Relaxed structures: InGaPAs

Biaxial strain was applied to InGaPAs in the (100) plane. Positive strain is tensile. Indices refer to the conventional cell of the ordered crystal (Pm). On the tetragonal axes of the simpler crystal in which P and As aren't told apart, (100) is of the type {101}. The atoms and the rest of the lattice relaxed, so that the only stress is the imposed one.

InGaPAs (Pm), relaxed in PBEsol (VASP):
{"group": "Pm", "cell": {"a": 7.077, "b": 4.066, "c": 7.082, "beta": 109.87}, "sites": [["As", "1a", 0.865, 0, 0.6361], ["As", "1b", 0.3855, 0.5, 0.6158], ["Ga", "1a", 0.0029, 0, 0.0078], ["Ga", "1a", 0.497, 0, 0.4919], ["In", "1b", 0.5023, 0.5, 0.007], ["In", "1b", 0.9976, 0.5, 0.4928], ["P", "1a", 0.3646, 0, 0.1346], ["P", "1b", 0.8851, 0.5, 0.1141]]}

InGaPAs (Pm), relaxed in LDA (CP2K):
{"group": "Pm", "cell": {"a": 7.031, "b": 4.038, "c": 7.037, "beta": 109.88}, "sites": [["As", "1a", 0.8647, 0, 0.6358], ["As", "1b", 0.3853, 0.5, 0.616], ["Ga", "1a", 0.003, 0, 0.0073], ["Ga", "1a", 0.4968, 0, 0.4922], ["In", "1b", 0.5025, 0.5, 0.007], ["In", "1b", 0.9975, 0.5, 0.4928], ["P", "1a", 0.3647, 0, 0.1348], ["P", "1b", 0.8854, 0.5, 0.114]]}

InGaPAs (Pm), -3% biaxial strain in the (100) plane, relaxed in PBEsol (VASP):
{"group": "Pm", "cell": {"a": 6.87, "b": 3.944, "c": 7.164, "beta": 109.02}, "sites": [["As", "1a", 0.6331, 0, 0.8576], ["As", "1b", 0.6169, 0.5, 0.3834], ["Ga", "1a", 0.0063, 0, 0.004], ["Ga", "1a", 0.4899, 0, 0.4969], ["In", "1b", 0.0116, 0.5, 0.5102], ["In", "1b", 0.4972, 0.5, 0.0043], ["P", "1a", 0.1307, 0, 0.3592], ["P", "1b", 0.1144, 0.5, 0.8845]]}

InGaPAs (Pm), -3% biaxial strain in the (100) plane, relaxed in r2SCAN (VASP):
{"group": "Pm", "cell": {"a": 6.895, "b": 3.953, "c": 7.183, "beta": 109.15}, "sites": [["As", "1a", 0.6335, 0, 0.858], ["As", "1b", 0.6162, 0.5, 0.383], ["Ga", "1a", 0.0064, 0, 0.0042], ["Ga", "1a", 0.4906, 0, 0.497], ["In", "1b", 0.0106, 0.5, 0.5095], ["In", "1b", 0.4971, 0.5, 0.0036], ["P", "1a", 0.1313, 0, 0.36], ["P", "1b", 0.1143, 0.5, 0.8846]]}

InGaPAs (Pm), -3% biaxial strain in the (100) plane, relaxed in LDA (CP2K):
{"group": "Pm", "cell": {"a": 6.827, "b": 3.917, "c": 7.116, "beta": 109.02}, "sites": [["As", "1a", 0.6331, 0, 0.8574], ["As", "1b", 0.6169, 0.5, 0.3831], ["Ga", "1a", 0.006, 0, 0.0043], ["Ga", "1a", 0.49, 0, 0.4966], ["In", "1b", 0.0113, 0.5, 0.5104], ["In", "1b", 0.4974, 0.5, 0.004], ["P", "1a", 0.1308, 0, 0.3595], ["P", "1b", 0.1145, 0.5, 0.8848]]}

InGaPAs (Pm), -1.5% biaxial strain in the (100) plane, relaxed in PBEsol (VASP):
{"group": "Pm", "cell": {"a": 6.976, "b": 4.005, "c": 7.118, "beta": 109.45}, "sites": [["As", "1a", 0.6351, 0, 0.8616], ["As", "1b", 0.616, 0.5, 0.3841], ["Ga", "1a", 0.0074, 0, 0.0038], ["Ga", "1a", 0.4911, 0, 0.4971], ["In", "1b", 0.0088, 0.5, 0.5059], ["In", "1b", 0.4946, 0.5, 0.0005], ["P", "1a", 0.133, 0, 0.3623], ["P", "1b", 0.114, 0.5, 0.8847]]}

InGaPAs (Pm), -1.5% biaxial strain in the (100) plane, relaxed in r2SCAN (VASP):
{"group": "Pm", "cell": {"a": 7.001, "b": 4.014, "c": 7.142, "beta": 109.57}, "sites": [["As", "1a", 0.6349, 0, 0.8618], ["As", "1b", 0.6156, 0.5, 0.3839], ["Ga", "1a", 0.0071, 0, 0.0038], ["Ga", "1a", 0.492, 0, 0.4973], ["In", "1b", 0.0083, 0.5, 0.5055], ["In", "1b", 0.4946, 0.5, 0.0002], ["P", "1a", 0.1336, 0, 0.3627], ["P", "1b", 0.1138, 0.5, 0.8848]]}

InGaPAs (Pm), -1.5% biaxial strain in the (100) plane, relaxed in LDA (CP2K):
{"group": "Pm", "cell": {"a": 6.932, "b": 3.977, "c": 7.072, "beta": 109.46}, "sites": [["As", "1a", 0.6348, 0, 0.8614], ["As", "1b", 0.6162, 0.5, 0.384], ["Ga", "1a", 0.0069, 0, 0.0038], ["Ga", "1a", 0.4915, 0, 0.497], ["In", "1b", 0.0088, 0.5, 0.5061], ["In", "1b", 0.4947, 0.5, 0.0004], ["P", "1a", 0.1332, 0, 0.3624], ["P", "1b", 0.114, 0.5, 0.8849]]}

InGaPAs (Pm), +1.5% biaxial strain in the (100) plane, relaxed in PBEsol (VASP):
{"group": "Pm", "cell": {"a": 7.038, "b": 4.127, "c": 7.189, "beta": 110.29}, "sites": [["As", "1a", 0.8677, 0, 0.6367], ["As", "1b", 0.3873, 0.5, 0.6161], ["Ga", "1a", 0.0017, 0, 0.0077], ["Ga", "1a", 0.4963, 0, 0.492], ["In", "1b", 0.4994, 0.5, 0.0057], ["In", "1b", 0.9954, 0.5, 0.4916], ["P", "1a", 0.3663, 0, 0.1356], ["P", "1b", 0.8858, 0.5, 0.1147]]}

InGaPAs (Pm), +1.5% biaxial strain in the (100) plane, relaxed in r2SCAN (VASP):
{"group": "Pm", "cell": {"a": 7.068, "b": 4.136, "c": 7.214, "beta": 110.35}, "sites": [["As", "1a", 0.8671, 0, 0.6368], ["As", "1b", 0.3868, 0.5, 0.6155], ["Ga", "1a", 0.0022, 0, 0.0078], ["Ga", "1a", 0.4962, 0, 0.4918], ["In", "1b", 0.4997, 0.5, 0.0051], ["In", "1b", 0.9955, 0.5, 0.4925], ["P", "1a", 0.3664, 0, 0.1355], ["P", "1b", 0.8861, 0.5, 0.1152]]}

InGaPAs (Pm), +1.5% biaxial strain in the (100) plane, relaxed in LDA (CP2K):
{"group": "Pm", "cell": {"a": 6.991, "b": 4.098, "c": 7.143, "beta": 110.31}, "sites": [["As", "1a", 0.8675, 0, 0.6364], ["As", "1b", 0.3872, 0.5, 0.6162], ["Ga", "1a", 0.0017, 0, 0.0073], ["Ga", "1a", 0.4962, 0, 0.4922], ["In", "1b", 0.4995, 0.5, 0.0056], ["In", "1b", 0.9953, 0.5, 0.4917], ["P", "1a", 0.3664, 0, 0.1357], ["P", "1b", 0.8861, 0.5, 0.1147]]}

InGaPAs (Pm), +3% biaxial strain in the (100) plane, relaxed in PBEsol (VASP):
{"group": "Pm", "cell": {"a": 7.003, "b": 4.188, "c": 7.295, "beta": 110.71}, "sites": [["As", "1a", 0.8704, 0, 0.637], ["As", "1b", 0.3891, 0.5, 0.6165], ["Ga", "1a", 0.0005, 0, 0.0076], ["Ga", "1a", 0.4957, 0, 0.492], ["In", "1b", 0.4967, 0.5, 0.0048], ["In", "1b", 0.9933, 0.5, 0.4905], ["P", "1a", 0.3678, 0, 0.1364], ["P", "1b", 0.8865, 0.5, 0.1152]]}

InGaPAs (Pm), +3% biaxial strain in the (100) plane, relaxed in r2SCAN (VASP):
{"group": "Pm", "cell": {"a": 7.034, "b": 4.197, "c": 7.321, "beta": 110.74}, "sites": [["As", "1a", 0.8693, 0, 0.6372], ["As", "1b", 0.3882, 0.5, 0.6158], ["Ga", "1a", 0.0015, 0, 0.0076], ["Ga", "1a", 0.4954, 0, 0.4917], ["In", "1b", 0.4975, 0.5, 0.0041], ["In", "1b", 0.9933, 0.5, 0.4915], ["P", "1a", 0.368, 0, 0.1362], ["P", "1b", 0.8869, 0.5, 0.1158]]}

InGaPAs (Pm), +3% biaxial strain in the (100) plane, relaxed in LDA (CP2K):
{"group": "Pm", "cell": {"a": 6.956, "b": 4.159, "c": 7.249, "beta": 110.73}, "sites": [["As", "1a", 0.8701, 0, 0.6368], ["As", "1b", 0.389, 0.5, 0.6166], ["Ga", "1a", 0.0006, 0, 0.0072], ["Ga", "1a", 0.4954, 0, 0.4921], ["In", "1b", 0.4969, 0.5, 0.0046], ["In", "1b", 0.9932, 0.5, 0.4907], ["P", "1a", 0.368, 0, 0.1365], ["P", "1b", 0.8869, 0.5, 0.1154]]}

InGaPAs (Pm), +3% biaxial strain in the (100) plane, other dimensions held, relaxed in PBEsol (VASP):
{"group": "Pm", "cell": {"a": 7.102, "b": 4.188, "c": 7.295, "beta": 110.42}, "sites": [["As", "1a", 0.8683, 0, 0.6361], ["As", "1b", 0.3874, 0.5, 0.6162], ["Ga", "1a", 0.0016, 0, 0.0076], ["Ga", "1a", 0.4962, 0, 0.492], ["In", "1b", 0.4989, 0.5, 0.0055], ["In", "1b", 0.9949, 0.5, 0.4915], ["P", "1a", 0.3668, 0, 0.1357], ["P", "1b", 0.8859, 0.5, 0.1153]]}

InGaPAs (Pm), +3% biaxial strain in the (100) plane, other dimensions held, relaxed in r2SCAN (VASP):
{"group": "Pm", "cell": {"a": 7.129, "b": 4.197, "c": 7.321, "beta": 110.51}, "sites": [["As", "1a", 0.8681, 0, 0.6361], ["As", "1b", 0.3874, 0.5, 0.6158], ["Ga", "1a", 0.0013, 0, 0.0072], ["Ga", "1a", 0.4968, 0, 0.492], ["In", "1b", 0.4987, 0.5, 0.0051], ["In", "1b", 0.9957, 0.5, 0.4924], ["P", "1a", 0.3664, 0, 0.1357], ["P", "1b", 0.8857, 0.5, 0.1157]]}

InGaPAs (Pm), +3% biaxial strain in the (100) plane, other dimensions held, relaxed in LDA (CP2K):
{"group": "Pm", "cell": {"a": 7.056, "b": 4.159, "c": 7.249, "beta": 110.43}, "sites": [["As", "1a", 0.8682, 0, 0.6359], ["As", "1b", 0.3873, 0.5, 0.6163], ["Ga", "1a", 0.0015, 0, 0.0073], ["Ga", "1a", 0.496, 0, 0.4922], ["In", "1b", 0.499, 0.5, 0.0054], ["In", "1b", 0.9949, 0.5, 0.4917], ["P", "1a", 0.3669, 0, 0.1358], ["P", "1b", 0.8861, 0.5, 0.1154]]}
